Magnetic moments of DyRe2Fe10 (Immm)

The starting structure is Materials Project mp-1225430.

VASP relaxed the atoms and the lattice in PBE, with PBE PAW potentials (Fe_pv, Dy_3, Re), a 520 eV cutoff, Gaussian smearing of 0.1 eV and 6×6×6 k-points along the computed cell's own vectors. The spins are collinear and spin–orbit coupling is left out, so no moment has an orbital part. An atom's moment is the part within a sphere round it, so the atoms' moments needn't add up to the cell's. In a test, such moments on V to Ni lay typically 0.2 to 0.4 μB from measured ordered moments. In a test, a search of spin orders like the one below ended with antiparallel spins for three in four known antiferromagnets, and with parallel ones for seven in eight ferromagnets.

Computing times, on virtual CPUs of a shared server
Method | k-points | Work | Runs | Total CPU time
PBE (VASP) | 6×6×6 | 1 cell of 13 atoms, relaxed | 7 | 42 h
A total includes any relaxation, mostly from another method's geometry, and further runs for band edges, spin states, other properties or references, whose cells and meshes can differ.

The 4f electrons of Dy are frozen in the core, as in Dy³⁺, so no computed moment includes theirs. By Hund's rules the free ion has 10 μB, from spin and orbit together, and a crystal's field can lower that. The PBE formation energy is against the pure elements, each relaxed by the same method, and has no fitted corrections. In a test on known compounds, such values lay typically 0.05 eV per atom from measured enthalpies, and over 0.18 in one case of ten. It doesn't show whether the crystal is stable against other compounds.

The crystal is orthorhombic (Immm). Its 13-atom cell in POSCAR format:
DyRe2Fe10
1.0
-2.3433 4.2222 4.3043
2.3433 -4.2222 4.3043
2.3433 4.2222 -4.3043
Fe Dy Re
10 1 2
Direct
0.2188 0.5 0.7188
0.7812 0.5 0.2812
0.2311 0.7311 0.5
0.7689 0.2689 0.5
0 0 0.5
0 0.5 0
0.5 0.5 0.5
0.5 0 0
0.6418 0 0.6418
0.3582 0 0.3582
0 0 0
0.6414 0.6414 0
0.3586 0.3586 0

Spin moments in μB, without the 4f electrons of Dy, in the same order of atoms:
PBE: 2.21 2.21 1.86 1.86 1.74 1.74 1.74 1.74 2.49 2.49 −0.29 −0.32 −0.32

Property | Method and value
Net spin moment of the 13-atom cell, without the 4f electrons of Dy | PBE gives 18.97 μB
Formation energy | PBE gives −0.040 eV/atom
Volume | PBE gives 13.10 Å³ per atom

In PBE the state given has parallel spins, and no gap or one of under 0.1 eV. Its spins started with sizes of 3 μB on Fe. The crystal was first relaxed from a start with parallel spins, and one other pattern of signs was then tried at that geometry. The first state is the one given. The other had antiparallel spins that don't cancel, with a net moment of 14.74 μB for this cell, and lay 27 meV per atom of Fe above it. An order that wasn't tried may lie lower. The relaxation kept the symmetry of the atoms and their starting spins. Any distortions of under 0.02 Å were then averaged out.